Orthorhombic Ta3ReSe8 from first principles

The starting structure is a calculated one, made by putting other elements into a structure from the Materials Project or the Crystallography Open Database and relaxing it with the learned potential PET-OMat.

How was it computed?
Our DFT code relaxed the cell in r2SCAN+rVV10, with our DFT code's soft PAW datasets, plane waves to 500 eV, Gaussian smearing of 0.1 eV. A copy was also relaxed with rVV10 (our DFT code).

Computing times, on virtual CPUs of a shared AMD EPYC server
Method | k-points | One run
r2SCAN+rVV10 (our DFT code) | 10×10×10 | 2.3 min on 8 CPUs
r2SCAN+rVV10 (VASP) | 10×10×10 | not given
rVV10 (our DFT code) | 10×10×10 | 2 min on 6 CPUs
v2-sregTM (VASP) | 10×10×10 | not given
r2SCAN (our DFT code) | 10×10×10 | 3.5 min on 8 CPUs
One run is the wall time to compute the 12-atom cell from scratch, at fixed geometry with those k-points, plus any analysis of its bands, orbitals and charges, which differs between methods.

The density of states is a broadened average over interpolated bands, and can be 20% or more from the value at the Fermi level itself. The k-mesh alone can make changes of about 3% in the density of states, so its trend here is hardly resolved.

Where are the atoms?
The crystal is orthorhombic (Imm2). Its primitive cell in fractional coordinates:
a, b, c = 3.397, 5.881, 13.388 Å; α, β, γ = 77.31°, 97.29°, 90°
Se 0.9375 0.7255 0.875
Se 0.0625 0.6006 0.125
Se 0.8145 0.5207 0.6289
Se 0.1855 0.1496 0.3711
Se 0.6849 0.6491 0.3699
Se 0.3151 0.0189 0.6301
Se 0.5641 0.1115 0.1282
Se 0.4359 0.2397 0.8718
Ta 0 0.002 0
Ta 0.7502 0.251 0.5004
Ta 0.2498 0.7514 0.4996
Re 0.5 0.4998 0

What does the calculation predict?
Property | r2SCAN+rVV10 | rVV10
Formation energy (eV/atom) | −0.823 | −0.640
Density of states within 0.4 eV of E_F (states/eV per atom) | 0.36 | 0.41